Relaxed structures: Na4Tl12TeBr15

A second Te atom was put on Br sites at different distances from the first, in Te-doped NaTl3Br4. All runs used one cell of 32 atoms, in which the atoms and the lattice relaxed.

Na4Tl12TeBr15 (Imm2), relaxed in PBEsol:
{"group": "Imm2", "cell": {"a": 12.715, "b": 18.037, "c": 9.172}, "sites": [["Br", "2a", 0, 0, 0.2365], ["Br", "2a", 0, 0, 0.7695], ["Br", "2b", 0, 0.5, 0.2316], ["Br", "4d", 0, 0.2431, 0.2196], ["Br", "4d", 0, 0.2474, 0.77], ["Br", "8e", 0.2375, 0.1236, 0.0071], ["Br", "8e", 0.2411, 0.3757, 0.996], ["Na", "4d", 0, 0.1229, 0.9981], ["Na", "4d", 0, 0.3706, 0.0043], ["Te", "2b", 0, 0.5, 0.7574], ["Tl", "4c", 0.2425, 0.5, 0.748], ["Tl", "4c", 0.2488, 0.5, 0.2507], ["Tl", "4d", 0, 0.1264, 0.4994], ["Tl", "4d", 0, 0.3744, 0.5024], ["Tl", "8e", 0.2488, 0.2527, 0.252]]}

Na4Tl12TeBr15 (Imm2), relaxed in r2SCAN:
{"group": "Imm2", "cell": {"a": 12.903, "b": 18.252, "c": 9.361}, "sites": [["Br", "2a", 0, 0, 0.2347], ["Br", "2a", 0, 0, 0.7723], ["Br", "2b", 0, 0.5, 0.2283], ["Br", "4d", 0, 0.2432, 0.2157], ["Br", "4d", 0, 0.2467, 0.7726], ["Br", "8e", 0.2356, 0.1233, 0.0083], ["Br", "8e", 0.2393, 0.3758, 0.9961], ["Na", "4d", 0, 0.1229, 0.9986], ["Na", "4d", 0, 0.3701, 0.0035], ["Te", "2b", 0, 0.5, 0.7554], ["Tl", "4c", 0.2416, 0.5, 0.7481], ["Tl", "4c", 0.2487, 0.5, 0.2513], ["Tl", "4d", 0, 0.1263, 0.4987], ["Tl", "4d", 0, 0.3735, 0.5021], ["Tl", "8e", 0.2487, 0.2529, 0.2525]]}

Na2Tl6TeBr7 (Imm2), close pair, relaxed in PBEsol:
{"group": "Imm2", "cell": {"a": 12.994, "b": 18.919, "c": 8.786}, "sites": [["Br", "2a", 0, 0, 0.2273], ["Br", "2a", 0, 0, 0.7731], ["Br", "4d", 0, 0.246, 0.7564], ["Br", "4d", 0, 0.2464, 0.2438], ["Br", "8e", 0.2433, 0.1254, 0.9997], ["Br", "8e", 0.2447, 0.3726, 0.9999], ["Na", "4d", 0, 0.119, 0.9997], ["Na", "4d", 0, 0.3497, 0.9998], ["Te", "2b", 0, 0.5, 0.1637], ["Te", "2b", 0, 0.5, 0.8451], ["Tl", "4c", 0.2474, 0.5, 0.7559], ["Tl", "4c", 0.2483, 0.5, 0.2441], ["Tl", "4d", 0, 0.1178, 0.5002], ["Tl", "4d", 0, 0.3695, 0.4965], ["Tl", "8e", 0.2496, 0.2501, 0.7498]]}

Na2Tl6TeBr7 (Cm), middle pair, relaxed in PBEsol:
{"group": "Cm", "cell": {"a": 20.407, "b": 12.954, "c": 9.148, "beta": 116.58}, "sites": [["Br", "2a", 0.1226, 0.5, 0.8474], ["Br", "2a", 0.1226, 0, 0.3511], ["Br", "2a", 0.1343, 0, 0.9045], ["Br", "2a", 0.3658, 0, 0.5961], ["Br", "2a", 0.3772, 0, 0.1495], ["Br", "2a", 0.3828, 0.5, 0.6671], ["Br", "4b", 0.0002, 0.2338, 0.9984], ["Br", "4b", 0.2497, 0.2393, 0.2488], ["Br", "4b", 0.25, 0.2601, 0.7499], ["Br", "4b", 0.5, 0.2313, 0.5016], ["Na", "2a", 0.0153, 0, 0.994], ["Na", "2a", 0.2499, 0, 0.2504], ["Na", "2a", 0.2522, 0.5, 0.7497], ["Na", "2a", 0.4849, 0, 0.5078], ["Te", "2a", 0.1464, 0.5, 0.3545], ["Te", "2a", 0.3537, 0.5, 0.1452], ["Tl", "2a", 0.0003, 0, 0.511], ["Tl", "2a", 0.2456, 0.5, 0.2364], ["Tl", "2a", 0.2499, 0, 0.7493], ["Tl", "2a", 0.4977, 0, 0.9916], ["Tl", "4b", 0.1248, 0.2453, 0.3739], ["Tl", "4b", 0.1258, 0.2507, 0.875], ["Tl", "4b", 0.3739, 0.2526, 0.6239], ["Tl", "4b", 0.3751, 0.2452, 0.1255]]}

Na2Tl6TeBr7 (Cm), middle pair, relaxed in r2SCAN:
{"group": "Cm", "cell": {"a": 20.722, "b": 13.17, "c": 9.298, "beta": 116.54}, "sites": [["Br", "2a", 0.1195, 0.5, 0.8352], ["Br", "2a", 0.1223, 0, 0.3487], ["Br", "2a", 0.1342, 0, 0.9058], ["Br", "2a", 0.3656, 0, 0.5947], ["Br", "2a", 0.3774, 0, 0.1522], ["Br", "2a", 0.3836, 0.5, 0.6735], ["Br", "4b", 0.0005, 0.2309, 0.9985], ["Br", "4b", 0.2498, 0.2336, 0.2491], ["Br", "4b", 0.2501, 0.2624, 0.7498], ["Br", "4b", 0.4996, 0.2291, 0.5012], ["Na", "2a", 0.0167, 0, 0.9951], ["Na", "2a", 0.25, 0, 0.2502], ["Na", "2a", 0.2512, 0.5, 0.75], ["Na", "2a", 0.4836, 0, 0.5071], ["Te", "2a", 0.1481, 0.5, 0.3528], ["Te", "2a", 0.352, 0.5, 0.1463], ["Tl", "2a", 0.0002, 0, 0.5131], ["Tl", "2a", 0.2477, 0.5, 0.2425], ["Tl", "2a", 0.2499, 0, 0.7498], ["Tl", "2a", 0.4985, 0, 0.9888], ["Tl", "4b", 0.1249, 0.2444, 0.3736], ["Tl", "4b", 0.1259, 0.2518, 0.8751], ["Tl", "4b", 0.3738, 0.2528, 0.6238], ["Tl", "4b", 0.3751, 0.2442, 0.1259]]}
